Computed properties of Ti2MnRh2CoAl2 (P-4m2)

The starting structure is a calculated one from the Open Quantum Materials Database.

The geometry is from PBEsol (our DFT code, 420 eV cutoff) under symmetry constraints. Single-point runs followed with r2SCAN (VASP). Values from the hybrid HSE06 (our DFT code) and the machine-learned potential PET-OMat-S follow a separate relaxation.

Computing times, on virtual CPUs of a shared AMD EPYC server
Method | k-points | One run
PBEsol (our DFT code) | 9×9×6 | 52 s on 1 CPU
r2SCAN (VASP) | 9×9×6 | not given
HSE06 (our DFT code) | 7×7×5 | 70 s on 4 CPUs
HISS (our DFT code) | 7×7×5 | 70 s on 4 CPUs
PET-OMat-S | n/a | under 1 s on 1 CPU
PBEsol+DMFT (w2dynamics) | 10×10×8 | not given
One run is the wall time to compute the 8-atom cell from scratch, at fixed geometry with those k-points, plus any analysis of its bands, orbitals and charges, which differs between methods. DMFT's k-points and times are for primitive cells, which can have fewer atoms, and one run covers its bands and all the iterations of its loop.

The properties listed below are for a state with no moment on Co or Mn. The formation energy's elemental references include antiferromagnetic fcc Mn. HSE06 tends to make a metal's bands too wide and its moments too large, so a GGA is often nearer to measurement. The density of states is a broadened average over interpolated bands, and can be 20% or more from the value at the Fermi level itself.

The crystal is tetragonal (P-4m2). Its primitive cell in fractional coordinates:
a, b, c = 4.178, 4.178, 5.929 Å; α, β, γ = 90°, 90°, 90°
Al 0 0.5 0.7506
Al 0.5 0 0.2494
Ti 0 0.5 0.2436
Ti 0.5 0 0.7564
Mn 0 0 0
Co 0.5 0.5 0.5
Rh 0.5 0.5 0
Rh 0 0 0.5

At 0 K, PET-OMat-S finds no imaginary vibration in a supercell of 64 atoms.

Property | PBEsol | HSE06 | PET-OMat-S | r2SCAN
Formation energy (eV/atom) | −0.765 | −0.703 | −0.756 | n/a
Volume per atom (Å³) | 12.94 | 13.00 | 13.39 | n/a
Bulk modulus (GPa) | n/a | n/a | 180 | n/a
Density of states at E_F (states/eV per atom) | 0.33 | 0.03 | n/a | 0.21

It has no band gap in PBEsol. It has none in HSE06 either. RPA@r2SCAN in the program VASP has no result, as it didn't converge within the allowed steps. Dynamical mean-field theory (PBEsol+DMFT in w2dynamics; U = 7.3 eV and J = 0.88 eV on Co d; U = 6 eV and J = 0.76 eV on Mn d; U = 4.5 eV and J = 0.67 eV on Rh d; U = 3.7 eV and J = 0.57 eV on Ti d) describes the paramagnet at 600 K. Such results depend on U and J. The paramagnet is a Fermi liquid. It has a mass enhancement of 1.4 and no large unscreened d moment.